Monoclinic W2Nb2Si3Ge from first principles

This crystal was built from W2Ti2Si3Ge (Pm; itself made from TiSi by substitution) by replacing Ti by Nb.

How was it computed?
We optimised the atoms and lattice with plane-wave r2SCAN in our DFT code, keeping the symmetry. For comparison we relaxed it with PBEsol (our DFT code).

Computing times, on virtual CPUs of a shared AMD EPYC server
Method | k-points | One run
r2SCAN (our DFT code) | 8×13×5 | 2 min on 1 CPU
PBEsol (our DFT code) | 8×13×5 | 1.9 min on 1 CPU
mBEEF (VASP) | 8×13×5 | not given
r2SCAN+SOC (our DFT code) | 8×13×5 | 3.4 min on 2 CPUs
HISS (our DFT code) | 7×11×4 | 3.3 min on 6 CPUs
HSE06 (our DFT code) | 7×11×4 | 2 min on 6 CPUs
One run is the wall time to compute the 8-atom cell from scratch, at fixed geometry with those k-points, plus any analysis of its bands, orbitals and charges, which differs between methods.

The resistivity is only the part that phonons cause in a perfect, ordered crystal, by the Boltzmann equation with harmonic phonons and no thermal expansion. In tests, half of 74 compounds measured 1.1 to 2 times r2SCAN's value, or 1.2 to 2.1 times PBEsol's, in part from their defects. A quarter measured more, carbides often several times as much, and a few about a third less than was computed. Spin-orbit coupling is left out, and can matter with W: in tests with Ta, W, Re, Ir and Pt, leaving it out put the resistivity 4 to 36% low. The mean over directions is the inverse of the mean conductivity, and is near a polycrystal's value.

Where are the atoms?
The crystal is monoclinic (Pm). Its primitive cell in extended XYZ format, in Å:
8
Lattice="5.2805 0 -0.0011 0 3.1774 0 -0.0017 0 7.4837" pbc="T T T"
Si 2.034 0 1.945
Si 1.872 0 5.536
Si 4.498 1.589 1.94
Nb 2.776 1.589 7.433
Nb 0.163 0 0.115
Ge 4.681 1.589 5.558
W 0.169 0 3.622
W 2.779 1.589 3.784

What does the calculation predict?
Property | Method and value
Formation energy (eV/atom) | r2SCAN gives −0.129, PBEsol gives −0.224
Volume per atom (Å³) | r2SCAN gives 15.70, PBEsol gives 15.39
Resistivity from phonons at 300 K (mean over directions), in μΩ cm | r2SCAN gives 31.6, PBEsol gives 26.7
Bulk modulus (GPa) | PBEsol gives 193

It has no band gap in r2SCAN, and the states at the Fermi level are mainly W d and Nb d. It has none in HISS or HSE06 either.

What is known of its stability?
At 0 K, r2SCAN finds no imaginary vibration in a supercell of 128 atoms, though the machine-learned potential PET-OMAD-S finds a vibration that is very soft or unstable.